Relaxed structures: TiO2

One point defect at a time was put into TiO2: O vacancy; Ti vacancy; H interstitial. The perfect cell has 30 atoms. Its lattice was held, and the atoms relaxed.

A neutral O vacancy in TiO2 (I41/amd), 30-atom cell, spin-polarized, relaxed in PBEsol (Quantum ESPRESSO):
29
Lattice="-2.8709 -4.6568 -5.3355 1.571 6.9864 -2.6678 6.7705 -2.3321 2.6678" pbc="T T T"
O -0.318 1.304 -6.795
Ti -0.15 0.117 -5.486
O -1.128 -3.687 -5.312
O 1.115 3.629 -5.332
O 1.61 0.768 -5.18
Ti -0.136 -4.658 -4.027
O 1.571 -3.663 -4.024
Ti 2.94 0.113 -4.002
O 4.549 1.011 -4.002
O 2.799 -1.363 -2.823
O 4.973 -3.286 -2.672
O 0.485 3.325 -2.668
O 2.493 1.376 -2.627
Ti 1.321 -2.519 -2.517
Ti 4.202 2.321 -2.543
O 0.273 -1.265 -1.531
Ti 4.035 -2.331 -1.309
O 5.779 -1.401 -1.311
O 5.224 1.33 -1.336
Ti 6.939 2.33 -1.339
Ti 1.456 2.354 -1.328
O 2.243 -3.285 -1.208
O 3.238 3.224 -1.137
Ti 0.011 0.03 -0.125
O 4.34 -3.685 -0.024
O 3.737 -0.97 0
Ti 5.492 0.01 0
O 6.651 3.726 -0.041
O 6.475 -0.912 1.336

A neutral H interstitial in TiO2 (I41/amd), 30-atom cell, relaxed in PBEsol (Quantum ESPRESSO):
31
Lattice="-2.8709 -4.6568 -5.3355 1.571 6.9864 -2.6678 6.7705 -2.3321 2.6678" pbc="T T T"
O -0.271 1.397 -6.649
O 1.761 1.003 -5.357
Ti -2.85 -4.642 -5.326
O 3.766 -1 -5.266
Ti 0.019 0.011 -5.338
O 1.154 3.716 -5.347
Ti 2.749 0.092 -4.103
Ti -0.115 -4.63 -4.037
O 1.631 -3.664 -4.005
O 1.083 -0.965 -4.011
O 4.494 1.006 -4.023
O 5.037 -3.265 -2.686
Ti 1.252 -2.352 -2.672
O 2.456 1.406 -2.694
Ti 4.175 2.347 -2.669
O 0.461 3.294 -2.677
O 3.03 -1.115 -2.452
H 2.816 -0.443 -1.747
O 2.371 -3.262 -1.373
Ti 4.138 -2.398 -1.256
O 0.309 -1.352 -1.321
O 5.822 -1.377 -1.309
O 5.189 1.358 -1.349
Ti 1.451 2.347 -1.347
Ti 6.928 2.318 -1.289
O 3.185 3.322 -1.341
O 1.786 0.95 -0.056
O 4.371 -3.674 0.043
O 3.773 -0.965 0.016
Ti 5.494 0.002 0.006
O 6.496 -0.957 1.343
